Relaxed structures: Cd2HgSe3

In Cd2HgSe3, one Cd atom in 8 (site 2 of 2) was replaced by Mg, Zn or Ga. All runs used one cell of 24 atoms, in which the atoms and the lattice relaxed.

Cd2HgSe3 (R3), relaxed in r2SCAN+D4:
{"group": "R3", "cell": {"a": 7.506, "c": 21.224}, "sites": [["Cd", "3a", 0, 0, 0.4995], ["Cd", "9b", 0.0003, 0.3327, 0.3337], ["Hg", "3a", 0, 0, 0.1659], ["Hg", "3a", 0, 0, 0.8334], ["Se", "3a", 0, 0, 0.0402], ["Se", "3a", 0, 0, 0.3748], ["Se", "3a", 0, 0, 0.7075], ["Se", "9b", 0.0023, 0.3352, 0.2087]]}

Cd2HgSe3 (R3), relaxed in HSE06:
{"group": "R3", "cell": {"a": 7.542, "c": 21.32}, "sites": [["Cd", "3a", 0, 0, 0.4996], ["Cd", "9b", 0.0005, 0.3338, 0.0003], ["Hg", "3a", 0, 0, 0.1664], ["Hg", "3a", 0, 0, 0.8332], ["Se", "3a", 0, 0, 0.0408], ["Se", "3a", 0, 0, 0.3747], ["Se", "3a", 0, 0, 0.7076], ["Se", "9b", 0.0013, 0.3346, 0.2084]]}

Mg substituting for Cd (site 2 of 2) in Cd2HgSe3 (R3), 1 in 8, relaxed in r2SCAN:
24
Lattice="-3.7571 -6.5076 0 7.5143 0 0 0 4.3384 14.1725" pbc="T T T"
Cd 2.501 -4.324 0.014
Cd 6.251 -2.18 0.014
Cd 2.519 -0.004 0.014
Se 2.537 -4.273 2.676
Se -1.325 -2.174 2.676
Se 2.545 -0.061 2.676
Hg 0 0 3.524
Hg 0 -4.338 3.551
Mg 3.757 -2.169 3.555
Se 3.757 -2.169 6.133
Se 0 -4.338 6.231
Se 0 0 6.21
Cd 2.519 -4.323 7.067
Cd -1.273 -2.164 7.067
Cd 2.511 -0.02 7.067
Se -1.257 -2.149 9.728
Se 2.489 -0.014 9.728
Se 6.282 2.163 9.728
Cd 0 0 10.645
Hg 3.757 2.169 10.598
Hg 3.757 -2.169 10.679
Se 3.757 -2.169 13.348
Se 0 0 13.303
Se 3.757 2.169 13.284

Mg substituting for Cd (site 2 of 2) in Cd2HgSe3 (R3), 1 in 8, relaxed in PBEsol:
24
Lattice="-3.728 -6.457 0 7.4559 0 0 0 4.3047 14.0611" pbc="T T T"
Cd 2.482 -4.295 0.011
Cd -1.249 -2.16 0.011
Cd 2.495 -0.002 0.011
Se 2.51 -4.254 2.65
Se -1.299 -2.156 2.65
Se 2.517 -0.047 2.65
Hg 0 -4.305 3.521
Mg 3.728 -2.152 3.527
Hg 0 0 3.499
Se 3.728 -2.152 6.103
Se 0 -4.305 6.179
Se 0 0 6.161
Cd 2.497 -4.292 7.015
Cd -1.259 -2.148 7.015
Cd 2.49 -0.016 7.015
Se -1.244 -2.135 9.655
Se 2.471 -0.01 9.655
Se 6.229 2.145 9.655
Hg 3.728 2.152 10.524
Hg 3.728 -2.152 10.58
Cd 0 0 10.56
Se 3.728 -2.152 13.23
Se 0 0 13.196
Se 3.728 2.152 13.186

Mg substituting for Cd (site 2 of 2) in Cd2HgSe3 (R3), 1 in 8, relaxed in r2SCAN+D4:
24
Lattice="-3.7419 -6.4812 0 7.4839 0 0 0 4.3208 14.1209" pbc="T T T"
Cd 2.49 -4.304 0.015
Cd 6.224 -2.172 0.015
Cd 2.511 -0.005 0.015
Se 2.527 -4.254 2.666
Se -1.322 -2.166 2.666
Se 2.536 -0.062 2.666
Hg 0 -4.321 3.54
Mg 3.742 -2.16 3.543
Hg 0 0 3.509
Se 3.742 -2.16 6.109
Se 0 -4.321 6.21
Se 0 0 6.185
Cd 2.51 -4.305 7.041
Cd -1.269 -2.155 7.041
Cd 2.501 -0.022 7.041
Se -1.253 -2.139 9.692
Se 2.479 -0.016 9.692
Se 6.258 2.155 9.692
Hg 3.742 -2.16 10.646
Cd 0 0 10.607
Hg 3.742 2.16 10.555
Se 3.742 2.16 13.231
Se 3.742 -2.16 13.303
Se 0 0 13.254

Mg substituting for Cd (site 2 of 2) in Cd2HgSe3 (R3), 1 in 8, relaxed in HSE06:
24
Lattice="-3.7602 -6.5128 0 7.5203 0 0 0 4.3418 14.1826" pbc="T T T"
Cd 2.505 -4.332 0.014
Cd 6.259 -2.177 0.014
Cd 2.516 -0.003 0.014
Se 2.537 -4.284 2.682
Se -1.318 -2.173 2.682
Se 2.541 -0.055 2.682
Hg 0 -4.342 3.545
Hg 0 0 3.534
Mg 3.76 -2.171 3.556
Se 3.76 -2.171 6.142
Se 0 -4.342 6.223
Se 0 0 6.214
Cd 2.517 -4.327 7.072
Cd -1.272 -2.169 7.072
Cd 2.514 -0.017 7.072
Se -1.256 -2.158 9.74
Se 2.497 -0.009 9.74
Se 6.28 2.167 9.74
Hg 3.76 2.171 10.617
Hg 3.76 -2.171 10.668
Cd 0 0 10.651
Se 3.76 -2.171 13.34
Se 0 0 13.314
Se 3.76 2.171 13.297

Zn substituting for Cd (site 2 of 2) in Cd2HgSe3 (R3), 1 in 8, relaxed in r2SCAN:
24
Lattice="-3.7406 -6.4788 0 7.4811 0 0 0 4.3192 14.1208" pbc="T T T"
Cd 2.498 -4.268 0.042
Cd 6.188 -2.182 0.042
Cd 2.536 -0.029 0.042
Se 2.564 -4.179 2.705
Se -1.403 -2.169 2.705
Se 2.58 -0.131 2.705
Hg 0 -4.319 3.544
Zn 3.741 -2.16 3.538
Hg 0 0 3.489
Se 3.741 -2.16 6.009
Se 0 -4.319 6.219
Se 0 0 6.173
Cd 2.525 -4.288 7.016
Cd -1.289 -2.148 7.016
Cd 2.505 -0.043 7.016
Se -1.274 -2.127 9.679
Se 2.479 -0.04 9.679
Se 6.276 2.166 9.679
Hg 3.741 2.16 10.478
Cd 0 0 10.616
Hg 3.741 -2.16 10.717
Se 3.741 2.16 13.181
Se 0 0 13.276
Se 3.741 -2.16 13.366

Zn substituting for Cd (site 2 of 2) in Cd2HgSe3 (R3), 1 in 8, relaxed in PBEsol:
24
Lattice="-3.7101 -6.4261 0 7.4202 0 0 0 4.284 14.0113" pbc="T T T"
Cd 2.477 -4.238 0.043
Cd 6.142 -2.161 0.043
Cd 2.511 -0.026 0.043
Se 2.541 -4.151 2.683
Se -1.386 -2.15 2.683
Se 2.555 -0.125 2.683
Hg 0 -4.284 3.511
Zn 3.71 -2.142 3.507
Hg 0 0 3.462
Se 3.71 -2.142 5.967
Se 0 0 6.125
Se 0 -4.284 6.167
Cd 2.503 -4.255 6.965
Cd -1.277 -2.131 6.965
Cd 2.484 -0.04 6.965
Se -1.26 -2.112 9.605
Se 2.459 -0.036 9.605
Se 6.222 2.147 9.605
Hg 3.71 2.142 10.412
Cd 0 0 10.534
Hg 3.71 -2.142 10.62
Se 3.71 2.142 13.084
Se 0 0 13.172
Se 3.71 -2.142 13.252

Zn substituting for Cd (site 2 of 2) in Cd2HgSe3 (R3), 1 in 8, relaxed in r2SCAN+D4:
24
Lattice="-3.725 -6.4519 0 7.4501 0 0 0 4.3013 14.0689" pbc="T T T"
Cd 2.487 -4.246 0.043
Cd 6.158 -2.175 0.043
Cd 2.53 -0.031 0.043
Se 2.553 -4.161 2.695
Se -1.398 -2.161 2.695
Se 2.571 -0.13 2.695
Hg 0 -4.301 3.534
Zn 3.725 -2.151 3.526
Hg 0 0 3.47
Se 3.725 -2.151 5.985
Se 0 0 6.146
Se 0 -4.301 6.199
Cd 2.517 -4.27 6.991
Cd -1.285 -2.137 6.991
Cd 2.493 -0.044 6.991
Se -1.272 -2.115 9.642
Se 2.468 -0.044 9.642
Se 6.254 2.16 9.642
Hg 3.725 2.151 10.427
Cd 0 0 10.578
Hg 3.725 -2.151 10.692
Se 3.725 2.151 13.123
Se 0 0 13.227
Se 3.725 -2.151 13.327

Zn substituting for Cd (site 2 of 2) in Cd2HgSe3 (R3), 1 in 8, relaxed in HSE06:
24
Lattice="-3.7457 -6.4877 0 7.4913 0 0 0 4.3251 14.1368" pbc="T T T"
Cd 2.502 -4.289 0.039
Cd 6.209 -2.176 0.039
Cd 2.525 -0.022 0.039
Se 2.562 -4.203 2.708
Se -1.387 -2.167 2.708
Se 2.57 -0.118 2.708
Hg 0 -4.325 3.535
Zn 3.746 -2.163 3.542
Hg 0 0 3.509
Se 3.746 -2.163 6.033
Se 0 -4.325 6.208
Se 0 0 6.185
Cd 2.52 -4.297 7.028
Cd -1.284 -2.157 7.028
Cd 2.51 -0.034 7.028
Se -1.266 -2.141 9.696
Se 2.487 -0.026 9.696
Se 6.27 2.167 9.696
Hg 3.746 2.163 10.531
Cd 0 0 10.624
Hg 3.746 -2.163 10.684
Se 3.746 2.163 13.218
Se 3.746 -2.163 13.342
Se 0 0 13.29

Ga substituting for Cd (site 2 of 2) in Cd2HgSe3 (R3), 1 in 8, relaxed in r2SCAN:
24
Lattice="-3.7722 -6.5337 0 7.5445 0 0 0 4.3558 14.0982" pbc="T T T"
Cd 2.529 -4.271 0
Cd 6.207 -2.208 0
Cd 2.581 -0.055 0
Se 2.594 -4.163 2.71
Se -1.464 -2.205 2.71
Se 2.642 -0.165 2.71
Ga 3.772 -2.178 3.508
Hg 0 0 3.453
Hg 0 -4.356 3.59
Se 3.772 -2.178 5.978
Se 0 0 6.159
Se 0 -4.356 6.266
Cd 2.548 -4.356 7.026
Cd -1.274 -2.149 7.026
Cd 2.498 -0.029 7.026
Se -1.303 -2.13 9.679
Se 2.496 -0.064 9.679
Se 6.352 2.194 9.679
Hg 3.772 2.178 10.339
Cd 0 0 10.59
Hg 3.772 -2.178 10.749
Se 3.772 2.178 13.103
Se 0 0 13.278
Se 3.772 -2.178 13.418

Ga substituting for Cd (site 2 of 2) in Cd2HgSe3 (R3), 1 in 8, relaxed in PBEsol:
24
Lattice="-3.7391 -6.4763 0 7.4782 0 0 0 4.3176 13.999" pbc="T T T"
Cd 2.506 -4.244 0
Cd 6.161 -2.184 0
Cd 2.55 -0.048 0
Se 2.564 -4.155 2.686
Se -1.423 -2.178 2.686
Se 2.598 -0.144 2.686
Ga 3.739 -2.159 3.481
Hg 0 0 3.451
Hg 0 -4.318 3.557
Se 3.739 -2.159 5.954
Se 0 0 6.121
Se 0 -4.318 6.21
Cd 2.521 -4.315 6.979
Cd -1.263 -2.136 6.979
Cd 2.481 -0.026 6.979
Se -1.287 -2.116 9.611
Se 2.476 -0.056 9.611
Se 6.289 2.172 9.611
Hg 3.739 2.159 10.301
Cd 0 0 10.515
Hg 3.739 -2.159 10.649
Se 3.739 2.159 13.02
Se 0 0 13.178
Se 3.739 -2.159 13.298

Ga substituting for Cd (site 2 of 2) in Cd2HgSe3 (R3), 1 in 8, relaxed in r2SCAN+D4:
24
Lattice="-3.757 -6.5073 0 7.5139 0 0 0 4.3382 14.0379" pbc="T T T"
Cd 2.519 -4.247 0.001
Cd 6.176 -2.202 0.001
Cd 2.576 -0.058 0.001
Se 2.58 -4.145 2.699
Se -1.457 -2.2 2.699
Se 2.634 -0.162 2.699
Hg 0 0 3.423
Ga 3.757 -2.169 3.494
Hg 0 -4.338 3.58
Se 3.757 -2.169 5.954
Se 0 0 6.123
Se 0 -4.338 6.247
Cd 2.542 -4.339 6.995
Cd -1.27 -2.136 6.995
Cd 2.485 -0.032 6.995
Se -1.304 -2.118 9.639
Se 2.486 -0.07 9.639
Se 6.332 2.188 9.639
Hg 3.757 2.169 10.275
Cd 0 0 10.547
Hg 3.757 -2.169 10.723
Se 3.757 2.169 13.033
Se 0 0 13.222
Se 3.757 -2.169 13.378

Ga substituting for Cd (site 2 of 2) in Cd2HgSe3 (R3), 1 in 8, relaxed in HSE06:
24
Lattice="-3.7789 -6.5453 0 7.5578 0 0 0 4.3635 14.1085" pbc="T T T"
Cd 2.533 -4.304 0.005
Cd 6.24 -2.2 0.005
Cd 2.564 -0.041 0.005
Se 2.602 -4.199 2.719
Se -1.444 -2.192 2.719
Se 2.621 -0.154 2.719
Ga 3.779 -2.182 3.497
Hg 0 0 3.492
Hg 0 -4.364 3.553
Se 3.779 -2.182 5.986
Se 0 -4.364 6.236
Se 0 0 6.184
Cd 2.537 -4.361 7.029
Cd -1.271 -2.168 7.029
Cd 2.513 -0.017 7.029
Se -1.291 -2.151 9.69
Se 2.508 -0.042 9.69
Se 6.34 2.193 9.69
Hg 3.779 2.182 10.428
Cd 0 0 10.594
Hg 3.779 -2.182 10.69
Se 3.779 2.182 13.158
Se 0 0 13.284
Se 3.779 -2.182 13.365
